Orthorhombic CaMg5Zn2 from first principles

This crystal was built from CaMg5Cu2 (Immm) by replacing Cu by Zn.

The DFT code relaxed the cell in r2SCAN, with the DFT code's soft PAW datasets, plane waves to 500 eV, Gaussian smearing of 0.1 eV. A copy was also relaxed with the hybrid HSE06 and the machine-learned potential PET-OMat-S.

Computing times, on virtual CPUs of a shared AMD EPYC server
Method | k-points | One run
r2SCAN | 11×11×11 | 92 s on 2 CPUs
r2SCAN (second run) | 11×11×11 | 57 s on 2 CPUs
HSE06 | 9×9×9 | 37 s on 16 CPUs
PET-OMat-S | n/a | under 1 s on 1 CPU
One run is the wall time to compute the 8-atom cell from scratch, at fixed geometry with those k-points, plus any analysis of its bands, orbitals and charges, which differs between methods.

The cell's proportions changed by 23% as it relaxed. r2SCAN: This metal's shear constants change too much with the k-mesh or smearing to give. HSE06 tends to make a metal's bands too wide and its moments too large, so a GGA is often nearer to measurement. The density of states is a broadened average over interpolated bands, and can be 20% or more from the value at the Fermi level itself.

The crystal is orthorhombic (Immm). Its primitive cell in fractional coordinates:
a, b, c = 7.282, 7.282, 7.282 Å; α, β, γ = 150.66°, 106.77°, 80.78°
Mg 0.5 0 0.5
Mg 0.5531 0.3523 0.2008
Mg 0.4469 0.6477 0.7992
Mg 0.1516 0.3523 0.7992
Mg 0.8484 0.6477 0.2008
Ca 0 0 0
Zn 0.2357 0.7357 0.5
Zn 0.7643 0.2643 0.5

Property | r2SCAN | HSE06 | PET-OMat-S
Formation energy (eV/atom) | −0.107 | −0.092 | −0.109
Volume per atom (Å³) | 22.22 | 22.96 | 22.99
Bulk modulus (GPa) | 36 | n/a | 34
Density of states within 0.4 eV of E_F (states/eV per atom) | 0.38 | 0.35 | n/a

It has no band gap in r2SCAN, and the states at the Fermi level are mainly Mg p and Zn p. It has none in HSE06 either.

At 0 K, PBEsol in a DFT program finds no imaginary vibration at the zone centre.